Relaxed structures: CsBr2

In CsBr2, every Br atom was replaced by Cl or I. Each began in the structure of CsBr2, and the atoms and the lattice relaxed within its symmetry.

CsBr2 (C2/m), relaxed in LDA (GPAW):
{"group": "C2/m", "cell": {"a": 6.641, "b": 6.64, "c": 11.091, "beta": 107.38}, "sites": [["Br", "4i", 0.0587, 0.5, 0.1184], ["Br", "4i", 0.1913, 0.5, 0.3862], ["Cs", "4i", 0.1409, 0, 0.2846]]}

CsBr2 (C2/m), relaxed in r2SCAN+D3(BJ)-ATM+SOC (our DFT code):
{"group": "C2/m", "cell": {"a": 6.909, "b": 6.908, "c": 11.513, "beta": 107.39}, "sites": [["Br", "4i", 0.0574, 0.5, 0.1138], ["Br", "4i", 0.1917, 0.5, 0.3804], ["Cs", "4i", 0.1462, 0, 0.2895]]}

CsBr2 (C2/m), relaxed in PBE0 (our DFT code):
{"group": "C2/m", "cell": {"a": 7.156, "b": 7.156, "c": 11.944, "beta": 107.3}, "sites": [["Br", "4i", 0.0527, 0.5, 0.1051], ["Br", "4i", 0.1844, 0.5, 0.3676], ["Cs", "4i", 0.1567, 0, 0.3118]]}

CsCl2 (C2/m), relaxed in r2SCAN (our DFT code):
{"group": "C2/m", "cell": {"a": 6.754, "b": 6.754, "c": 10.901, "beta": 107.76}, "sites": [["Cl", "4i", 0.0529, 0.5, 0.1046], ["Cl", "4i", 0.1862, 0.5, 0.3696], ["Cs", "4i", 0.1507, 0, 0.2976]]}

CsCl2 (C2/m), relaxed in r2SCAN+D3(BJ)-ATM+SOC (our DFT code):
{"group": "C2/m", "cell": {"a": 6.679, "b": 6.679, "c": 10.781, "beta": 107.8}, "sites": [["Cl", "4i", 0.0537, 0.5, 0.1062], ["Cl", "4i", 0.1875, 0.5, 0.3724], ["Cs", "4i", 0.1483, 0, 0.2933]]}

CsCl2 (C2/m), relaxed in PBE0 (our DFT code):
{"group": "C2/m", "cell": {"a": 6.941, "b": 6.906, "c": 10.935, "beta": 100.19}, "sites": [["Cl", "4i", 0.0581, 0.5, 0.0933], ["Cl", "4i", 0.2117, 0.5, 0.3558], ["Cs", "4i", 0.2005, 0, 0.3219]]}

CsI2 (C2/m), relaxed in LDA (GPAW):
{"group": "C2/m", "cell": {"a": 6.954, "b": 6.952, "c": 12.251, "beta": 106.48}, "sites": [["Cs", "4i", 0.144, 0, 0.284], ["I", "4i", 0.0623, 0.5, 0.123], ["I", "4i", 0.1996, 0.5, 0.3943]]}

CsI2 (C2/m), relaxed in r2SCAN+D3(BJ)-ATM+SOC (our DFT code):
{"group": "C2/m", "cell": {"a": 7.25, "b": 7.246, "c": 12.723, "beta": 106.44}, "sites": [["Cs", "4i", 0.1456, 0, 0.2879], ["I", "4i", 0.0602, 0.5, 0.119], ["I", "4i", 0.1961, 0.5, 0.3887]]}

CsI2 (C2/m), relaxed in PBE0 (our DFT code):
{"group": "C2/m", "cell": {"a": 7.552, "b": 7.552, "c": 13.051, "beta": 106.09}, "sites": [["Cs", "4i", 0.1581, 0, 0.3098], ["I", "4i", 0.0564, 0.5, 0.1113], ["I", "4i", 0.1902, 0.5, 0.3764]]}

CsCl2 (C2/m), held on the lattice of CsBr2, relaxed in r2SCAN (our DFT code):
{"group": "C2/m", "cell": {"a": 6.998, "b": 6.997, "c": 11.624, "beta": 107.44}, "sites": [["Cl", "4i", 0.048, 0.5, 0.0956], ["Cl", "4i", 0.1792, 0.5, 0.3569], ["Cs", "4i", 0.1605, 0, 0.3194]]}

CsCl2 (C2/m), held on the lattice of CsBr2, relaxed in r2SCAN+D3(BJ)-ATM+SOC (our DFT code):
{"group": "C2/m", "cell": {"a": 6.908, "b": 6.91, "c": 11.513, "beta": 107.42}, "sites": [["Cl", "4i", 0.0483, 0.5, 0.097], ["Cl", "4i", 0.1788, 0.5, 0.3586], ["Cs", "4i", 0.1567, 0, 0.3143]]}

CsCl2 (C2/m), held on the lattice of CsBr2, relaxed in HSE06 (our DFT code):
{"group": "C2/m", "cell": {"a": 7.163, "b": 7.157, "c": 11.834, "beta": 105.84}, "sites": [["Cl", "4i", 0.0465, 0.5, 0.0895], ["Cl", "4i", 0.1835, 0.5, 0.3544], ["Cs", "4i", 0.176, 0, 0.3366]]}

CsCl2 (C2/m), held on the lattice of CsBr2, relaxed in PBE0 (our DFT code):
{"group": "C2/m", "cell": {"a": 7.163, "b": 7.158, "c": 11.856, "beta": 105.74}, "sites": [["Cl", "4i", 0.0467, 0.5, 0.0891], ["Cl", "4i", 0.1852, 0.5, 0.3543], ["Cs", "4i", 0.1781, 0, 0.3378]]}
